Computed properties of Ru2PdSi2 (P4/mbm)

This crystal was built from Co2PdSi2 (P4/mbm) by replacing Co by Ru.

How was it computed?
r2SCAN: meta-GGA DFT (VASP), gave the structure
PBEsol: plane-wave DFT (VASP), relaxed for itself
RPA@r2SCAN: random-phase approximation (VASP), at the r2SCAN geometry

Computing times, on virtual CPUs of a shared Intel Xeon server
Method | k-points | One run
r2SCAN (VASP) | 5×5×12 | 3.1 min on 2 CPUs
PBEsol (VASP) | 5×5×12 | 94 s on 1 CPU
rMS-RPBEl (VASP) | 5×5×12 | 3.5 min on 2 CPUs
RPA@r2SCAN (VASP) | n/a | 3.2 h on 16 CPUs
One run is the wall time to compute the 10-atom cell from scratch, at fixed geometry with those k-points, plus any analysis of its bands, orbitals and charges, which differs between methods. The RPA's time for a cell covers about twenty starts of its program, on the primitive cell and several k-meshes, which count as one run.

The RPA's numerical error is about 5 meV per atom in a crystal with a clear gap and 15 in one without, or at times three times that, so it doesn't resolve smaller differences. The density of states is a broadened average over interpolated bands, and can be 20% or more from the value at the Fermi level itself.

Where are the atoms?
The crystal is tetragonal (P4/mbm). Its primitive cell in POSCAR format:
Ru2PdSi2
1.0
0 0 6.8473
-6.8473 0 0
0 -2.8414 0
Si Ru Pd
4 4 2
Direct
0.3543 0.8543 0.5
0.6457 0.1457 0.5
0.1457 0.3543 0.5
0.8543 0.6457 0.5
0.1499 0.6499 0
0.8501 0.3501 0
0.3501 0.1499 0
0.6499 0.8501 0
0 0 0.5
0.5 0.5 0.5

What does the calculation predict?
Property | Method and value
Formation energy (eV/atom) | r2SCAN gives −0.499, PBEsol gives −0.546, RPA@r2SCAN gives −0.442
Volume per atom (Å³) | r2SCAN gives 13.32, PBEsol gives 13.17
Density of states at E_F (states/eV per atom) | r2SCAN gives 0.55, PBEsol gives 0.59

It has no band gap in r2SCAN, and the states at the Fermi level are mainly Ru d and Pd d.

What is known of its stability?
At 0 K, the machine-learned potential PET-OMat-S finds it unstable, with imaginary vibration at the zone centre (down to 39i cm⁻¹).